Relaxed structures: Tl2HSI

In Tl2HSI, one S atom in 6 was replaced by Cl, As or Br. All runs used one cell of 30 atoms, in which the atoms and the lattice relaxed.

Tl2HSI (P4mm), relaxed in PBEsol (GPAW):
{"group": "P4mm", "cell": {"a": 5.822, "c": 4.068}, "sites": [["H", "1b", 0.5, 0.5, 0.5669], ["I", "1a", 0, 0, 0.4519], ["S", "1b", 0.5, 0.5, 0.2318], ["Tl", "2c", 0, 0.5, 0.9823]]}

As substituting for S in Tl2HSI (P4mm), 1 in 6, spin-polarized, relaxed in r2SCAN (VASP):
30
Lattice="-5.9191 5.9191 0 -5.9191 -5.9191 0 5.9191 0 12.7473" pbc="T T T"
Tl -5.919 -3.002 0.035
Tl -8.921 0 0.035
Tl -2.918 0 0.035
Tl -5.919 3.002 0.035
H -5.919 0 1.729
H 0 0 2.093
I -2.96 -2.96 2.283
I -2.96 2.96 2.283
S -5.919 0 3.075
As 0 0 3.622
Tl -5.919 -2.891 4.312
Tl -8.81 0 4.312
Tl -3.028 0 4.312
Tl -5.919 2.891 4.312
H -5.919 0 5.964
H 0 0 6.445
I -2.96 -2.96 6.523
I -2.96 2.96 6.523
S -5.919 0 7.307
S 0 0 7.789
Tl 0 -3.024 8.56
Tl -3.024 0 8.56
Tl 3.024 0 8.56
Tl 0 3.024 8.56
H -5.919 0 10.22
H 0 0 10.516
I -2.96 -2.96 10.779
I -2.96 2.96 10.779
S -5.919 0 11.564
S 0 0 11.859

As substituting for S in Tl2HSI (P4mm), 1 in 6, spin-polarized, relaxed in PBEsol (GPAW) (doubtful):
30
Lattice="-5.7738 5.7738 0 -5.7738 -5.7738 0 5.7738 0 12.3202" pbc="T T T"
Tl -5.774 -2.989 0.024
Tl -8.763 0 0.024
Tl -2.785 0 0.024
Tl -5.774 2.989 0.024
H -5.774 0 1.67
I -2.887 -2.887 2.182
H 0 0 2.221
I -2.887 2.887 2.182
S -5.774 0 3.04
As 0 0 3.773
Tl -5.774 -2.82 4.205
Tl -8.594 0 4.205
Tl -2.953 0 4.205
Tl -5.774 2.82 4.205
H -5.774 0 5.452
I -2.887 -2.887 6.29
I -2.887 2.887 6.29
H 0 0 6.41
S -5.774 0 6.815
S 0 0 7.776
Tl 0 -3.013 8.257
Tl -3.013 0 8.257
Tl 3.013 0 8.257
Tl 0 3.013 8.257
H -5.774 0 9.535
H 0 0 10.276
I -2.887 -2.887 10.394
I -2.887 2.887 10.394
S -5.774 0 10.9
S 0 0 11.639
